Trigonal CeLuGa2O6 from first principles

This crystal was modelled from LaGaO3 (R-3c) by replacing La by Ce, then replacing 50% of the Ce by Lu in an ordered pattern.

VASP relaxed the cell in PBEsol, with PBE PAW potentials (O, Ga_d, Ce, Lu), a 520 eV cutoff, Gaussian smearing of 0.1 eV. That geometry also served for r2SCAN (VASP) and MVS (VASP). A copy was also relaxed with the machine-learned potential SevenNet-l3i5.

Computing times, on virtual CPUs of a shared Intel Xeon server
Method | k-points | One run
PBEsol (VASP) | 8×8×8 | 2.9 min on 6 CPUs
r2SCAN (VASP) | 8×8×8 | 5 min on 8 CPUs
MVS (VASP) | 8×8×8 | 2.8 min on 8 CPUs
HSE06 (VASP) | 4×4×4 | 62 min on 16 CPUs
SevenNet-l3i5 | n/a | under 1 s on 1 CPU
One run is the wall time to compute the 10-atom cell from scratch, at fixed geometry with those k-points, plus any analysis of its bands, orbitals and charges, which differs between methods.

A machine-learned potential finds that this structure, once disturbed, distorts and gains at least 22 meV per atom. Optical values are for the mean permittivity over polarisations, from direct transitions, broadened by 0.1 eV or more, and lack excitons, local fields and phonons. They have a k-mesh of their own, which can leave them a few per cent off. The onset of absorption is not the band gap. In tests on known crystals, it was typically 23% too low in PBEsol and 8% too low in r2SCAN. Where d or f shells are partly filled, semilocal DFT can put their empty levels several eV too low, or make an insulator a metal, and the spectrum is then far off. They have a k-mesh of their own (12×12×12), which can leave them a few per cent off. In tests on transparent crystals, the index at 589 nm was typically 11% too high in PBEsol and 6% too high in r2SCAN. In tests on known crystals, the index and extinction at 193 nm were typically 0.1 off, and at times 0.6. A method whose gap is too narrow can find absorption in a crystal that is really transparent at that wavelength. MVS is the meta-GGA “made very simple”, a forerunner of SCAN. The spins were started parallel, and another order may lie lower.

The crystal is trigonal, R32 (No. 155, hexagonal axes), with a = 5.456 Å, c = 12.995 Å. Its sites are O 9d (0, 0.4003, 0), 9e (0, 0.5757, 1/2); Ga 6c (0, 0, 0.2506); Lu 3a (0, 0, 0); Ce 3b (0, 0, 1/2).

At 0 K, SevenNet-l3i5 finds it unstable, with imaginary vibration at the zone centre (down to 136i cm⁻¹).

Band gap (eV): PBEsol gives 0.00, r2SCAN gives 0.98, MVS gives 1.00
Formation energy (eV/atom): PBEsol gives −2.663, SevenNet-l3i5 gives −2.586
Spin moment per atom (μB): PBEsol gives 0.10, r2SCAN gives 0.10, MVS gives 0.10
Volume per atom (Å³): PBEsol gives 11.17, SevenNet-l3i5 gives 11.54
Onset of strong absorption (10 per μm), in eV: r2SCAN gives 5.15
Reflectance at 589 nm (%): PBEsol gives 15.6, r2SCAN gives 13.2
Refractive index at 589 nm: PBEsol gives 2.30, r2SCAN gives 2.14
Extinction coefficient at 193 nm: PBEsol gives 0.83, r2SCAN gives 0.44

It has no band gap in PBEsol, and the states at the Fermi level are mainly Ce f.